Relaxed structures: In3PAs2

In In3PAs2, a fraction x of the As atoms was replaced by Sb. Every composition used one cell of 12 atoms with 4 of these sites, and the atoms and the lattice relaxed.

In3PAs2 (Pmm2), relaxed in r2SCAN+D3(BJ):
{"group": "Pmm2", "cell": {"a": 4.253, "b": 12.764, "c": 6.003}, "sites": [["As", "1a", 0, 0, 0.0009], ["As", "1d", 0.5, 0.5, 0.5007], ["As", "2h", 0.5, 0.1695, 0.4997], ["In", "1b", 0, 0.5, 0.2445], ["In", "1c", 0.5, 0, 0.7456], ["In", "2g", 0, 0.1718, 0.2448], ["In", "2h", 0.5, 0.3345, 0.76], ["P", "2g", 0, 0.3356, 0.9997]]}

In6P2SbAs3 (Pm), relaxed in PBEsol:
{"group": "Pm", "cell": {"a": 6.077, "b": 4.303, "c": 12.949, "beta": 90.02}, "sites": [["As", "1a", 0.9991, 0, 0.0056], ["As", "1b", 0.4992, 0.5, 0.4953], ["As", "1b", 0.5001, 0.5, 0.1748], ["In", "1a", 0.7504, 0, 0.1742], ["In", "1a", 0.7507, 0, 0.4974], ["In", "1a", 0.7846, 0, 0.8273], ["In", "1b", 0.2339, 0.5, 0.3348], ["In", "1b", 0.2349, 0.5, 0.6552], ["In", "1b", 0.2489, 0.5, 0.011], ["P", "1a", 0.0014, 0, 0.6577], ["P", "1a", 0.9978, 0, 0.3355], ["Sb", "1b", 0.4991, 0.5, 0.8311]]}

In3PSbAs (Pmm2), relaxed in PBEsol:
{"group": "Pmm2", "cell": {"a": 4.353, "b": 13.088, "c": 6.149}, "sites": [["As", "2h", 0.5, 0.1713, 0.4995], ["In", "1b", 0, 0.5, 0.2216], ["In", "1c", 0.5, 0, 0.7225], ["In", "2g", 0, 0.1804, 0.2553], ["In", "2h", 0.5, 0.3268, 0.7709], ["P", "2g", 0, 0.3342, 0.9989], ["Sb", "1a", 0, 0, 0.0041], ["Sb", "1d", 0.5, 0.5, 0.5025]]}

In3PSbAs (Pmm2), relaxed in r2SCAN+D3(BJ):
{"group": "Pmm2", "cell": {"a": 4.355, "b": 13.074, "c": 6.144}, "sites": [["As", "2h", 0.5, 0.1713, 0.4992], ["In", "1b", 0, 0.5, 0.2217], ["In", "1c", 0.5, 0, 0.7233], ["In", "2g", 0, 0.18, 0.2559], ["In", "2h", 0.5, 0.3266, 0.7706], ["P", "2g", 0, 0.334, 0.9989], ["Sb", "1a", 0, 0, 0.0035], ["Sb", "1d", 0.5, 0.5, 0.5024]]}

In6P2Sb3As (Pmm2), relaxed in r2SCAN:
{"group": "Pmm2", "cell": {"a": 4.428, "b": 13.296, "c": 6.269}, "sites": [["As", "1a", 0, 0, 0.0014], ["In", "1b", 0, 0.5, 0.2273], ["In", "1c", 0.5, 0, 0.7634], ["In", "2g", 0, 0.1722, 0.2279], ["In", "2h", 0.5, 0.3345, 0.7763], ["P", "2g", 0, 0.3357, 0.9995], ["Sb", "1d", 0.5, 0.5, 0.5004], ["Sb", "2h", 0.5, 0.1693, 0.5]]}

In6P2Sb3As (Pmm2), relaxed in PBEsol:
{"group": "Pmm2", "cell": {"a": 4.405, "b": 13.235, "c": 6.234}, "sites": [["As", "1a", 0, 0, 0.0019], ["In", "1b", 0, 0.5, 0.2269], ["In", "1c", 0.5, 0, 0.7632], ["In", "2g", 0, 0.1725, 0.2275], ["In", "2h", 0.5, 0.3345, 0.7767], ["P", "2g", 0, 0.3359, 0.9994], ["Sb", "1d", 0.5, 0.5, 0.5005], ["Sb", "2h", 0.5, 0.1694, 0.5001]]}
